Relaxed structures: MgCdZn2O4

The amount of N in MgCdZn2O4 was varied, by putting it in place of one O atom (next to 2 Cd, 1 Mg and 1 Zn) in cells of 32, 16 and 8 atoms. In each cell the atoms and the lattice relaxed.

MgCdZn2O4 (Pm), relaxed in r2SCAN (VASP):
{"group": "Pm", "cell": {"a": 5.321, "b": 3.314, "c": 5.845, "beta": 90.5}, "sites": [["Cd", "1b", 0.501, 0.5, 0.3404], ["Mg", "1a", 0.4996, 0, 0.8315], ["O", "1a", 0.3686, 0, 0.1361], ["O", "1a", 0.8737, 0, 0.8312], ["O", "1b", 0.3759, 0.5, 0.6922], ["O", "1b", 0.9194, 0.5, 0.3367], ["Zn", "1a", 0.0022, 0, 0.1578], ["Zn", "1b", 0.0036, 0.5, 0.6741]]}

MgCdZn2O4 (Pm), relaxed in PBEsol+U (Quantum ESPRESSO):
{"group": "Pm", "cell": {"a": 5.318, "b": 3.319, "c": 5.826, "beta": 90.43}, "sites": [["Cd", "1b", 0.5009, 0.5, 0.3403], ["Mg", "1a", 0.5, 0, 0.8309], ["O", "1a", 0.3699, 0, 0.1385], ["O", "1a", 0.8748, 0, 0.8309], ["O", "1b", 0.3762, 0.5, 0.6913], ["O", "1b", 0.9168, 0.5, 0.3361], ["Zn", "1a", 0.0021, 0, 0.1584], ["Zn", "1b", 0.0034, 0.5, 0.6736]]}

N substituting for O (next to 2 Cd, 1 Mg and 1 Zn) in MgCdZn2O4 (Pm), 6.25% N, spin-polarized, relaxed in r2SCAN (VASP):
32
Lattice="-5.8143 -5.3414 0 -5.9265 5.3751 0 0.0561 -5.3583 -6.5712" pbc="T T T"
Cd -3.786 -2.597 -5.002
O -3.823 -5.842 -4.927
O -9.704 -5.719 -4.915
Zn -7.713 -5.304 -4.941
Zn -1.877 -5.33 -4.913
O -1.751 -3.351 -4.905
O -7.674 -3.324 -4.924
Cd -9.74 -2.687 -4.891
O -5.02 -3.364 -3.396
O -6.786 -6.017 -3.292
Zn -4.889 -5.325 -3.319
Mg -6.811 -2.652 -3.31
Mg -0.941 -2.669 -3.261
O -6.842 -0.658 -3.279
Zn -4.945 0.033 -3.252
O -5.076 1.994 -3.176
O -7.621 -3.334 -1.667
Cd -3.87 -2.704 -1.68
O -9.76 -0.36 -1.656
Zn -1.933 0.028 -1.658
Cd -9.656 -2.581 -1.569
O -3.879 -0.484 -1.644
Zn -7.77 0.054 -1.63
O -7.731 2.035 -1.647
O -5.039 -3.383 0
Mg -6.82 -2.684 0
O -6.868 -0.702 0
O -1.004 -0.648 0
Zn -10.836 0.038 0
Zn -4.934 0.024 0
N -5.125 1.95 0
Mg -6.964 2.744 0

N substituting for O (next to 2 Cd, 1 Mg and 1 Zn) in MgCdZn2O4 (Pm), 6.25% N, spin-polarized, relaxed in PBEsol (VASP):
32
Lattice="-5.7947 -5.3517 0 -5.8968 5.3748 0 0.051 -5.3632 -6.5719" pbc="T T T"
Cd -3.788 -2.619 -5.016
O -3.815 -5.852 -4.929
O -9.666 -5.754 -4.916
Zn -7.686 -5.318 -4.944
Zn -1.872 -5.33 -4.912
O -1.75 -3.356 -4.902
O -7.654 -3.341 -4.925
Cd -9.705 -2.684 -4.895
O -4.99 -3.379 -3.388
O -6.761 -6.02 -3.291
Zn -4.864 -5.339 -3.311
Mg -6.79 -2.655 -3.314
Mg -0.944 -2.666 -3.258
O -6.812 -0.657 -3.281
Zn -4.915 0.024 -3.261
O -5.041 1.984 -3.184
O -7.596 -3.344 -1.67
Cd -3.859 -2.696 -1.677
O -9.717 -0.39 -1.656
Zn -1.923 0.033 -1.66
Cd -9.634 -2.607 -1.556
O -3.866 -0.489 -1.643
Zn -7.737 0.045 -1.628
O -7.705 2.022 -1.647
O -5.009 -3.399 0
Mg -6.798 -2.687 0
O -6.832 -0.699 0
O -1.002 -0.638 0
Zn -10.784 0.022 0
Zn -4.908 0.044 0
N -5.098 1.954 0
Mg -6.937 2.745 0

N substituting for O (next to 2 Cd, 1 Mg and 1 Zn) in MgCdZn2O4 (Pm), 12.5% N, spin-polarized, relaxed in r2SCAN (VASP):
16
Lattice="0.0716 -5.3951 -3.2603 -0.0716 5.3951 -3.2603 5.8978 -0.0332 -3.2603" pbc="T T T"
Zn 3.97 0.01 -8.123
Mg 4.98 -2.753 -6.521
O 4.906 -0.77 -6.521
Zn 0.927 0.02 -6.521
Mg 4.804 2.741 -6.521
Cd 2.076 -2.681 -4.952
O 4.118 -3.404 -4.89
O 2 -0.467 -4.896
Zn 3.97 0.01 -4.918
O 4.046 1.991 -4.891
Cd 2.005 2.714 -4.829
O 0.901 -3.401 -3.26
O 4.906 -0.666 -3.26
Zn 0.922 0.009 -3.26
N 0.714 1.93 -3.26
O 2 -0.467 -1.624

N substituting for O (next to 2 Cd, 1 Mg and 1 Zn) in MgCdZn2O4 (Pm), 12.5% N, spin-polarized, relaxed in PBEsol (VASP):
16
Lattice="0.0505 -5.4038 -3.2788 -0.0505 5.4038 -3.2788 5.8309 -0.0111 -3.2788" pbc="T T T"
Zn 3.932 0.032 -8.172
Mg 4.893 -2.732 -6.558
O 4.854 -0.739 -6.558
Zn 0.936 0.012 -6.558
Mg 4.767 2.77 -6.558
Cd 2.006 -2.683 -4.975
O 4.053 -3.394 -4.912
O 1.979 -0.475 -4.918
Zn 3.932 0.032 -4.944
O 4.003 2.01 -4.924
Cd 1.956 2.721 -4.861
O 0.88 -3.425 -3.279
O 4.852 -0.641 -3.279
Zn 0.92 0.031 -3.279
N 0.753 1.937 -3.279
O 1.979 -0.475 -1.639

N substituting for O (next to 2 Cd, 1 Mg and 1 Zn) in MgCdZn2O4 (Pm), 25% N, relaxed in r2SCAN (VASP):
8
Lattice="0 0 3.2192 0.0459 -5.4619 0 5.8926 -0.0056 0" pbc="T T T"
Zn 1.001 -5.435 0
N 0.828 -3.506 0
Mg 4.883 -2.68 0
O 4.928 -0.697 0
Zn 4.03 -5.404 1.61
O 4.067 -3.416 1.61
Cd 1.998 -2.719 1.61
O 2.039 -0.503 1.61

N substituting for O (next to 2 Cd, 1 Mg and 1 Zn) in MgCdZn2O4 (Pm), 25% N, relaxed in PBEsol (VASP):
8
Lattice="0 0 3.2261 0.0341 -5.466 0 5.8514 0.0067 0" pbc="T T T"
Zn 0.987 -5.431 0
N 0.834 -3.51 0
Mg 4.842 -2.668 0
O 4.892 -0.679 0
Zn 3.986 -5.398 1.613
O 4.03 -3.417 1.613
Cd 1.967 -2.716 1.613
O 2.019 -0.51 1.613

N substituting for O (next to 2 Cd, 1 Mg and 1 Zn) in MgCdZn2O4 (Pm), 25% N, relaxed in PBEsol+U (Quantum ESPRESSO):
8
Lattice="0 0 3.2283 0.032 -5.4625 0 5.8595 0.0091 0" pbc="T T T"
Zn 0.986 -5.446 0
N 0.835 -3.492 0
Mg 4.846 -2.657 0
O 4.898 -0.674 0
Zn 3.988 -5.394 1.614
O 4.031 -3.4 1.614
Cd 1.967 -2.721 1.614
O 2.03 -0.521 1.614
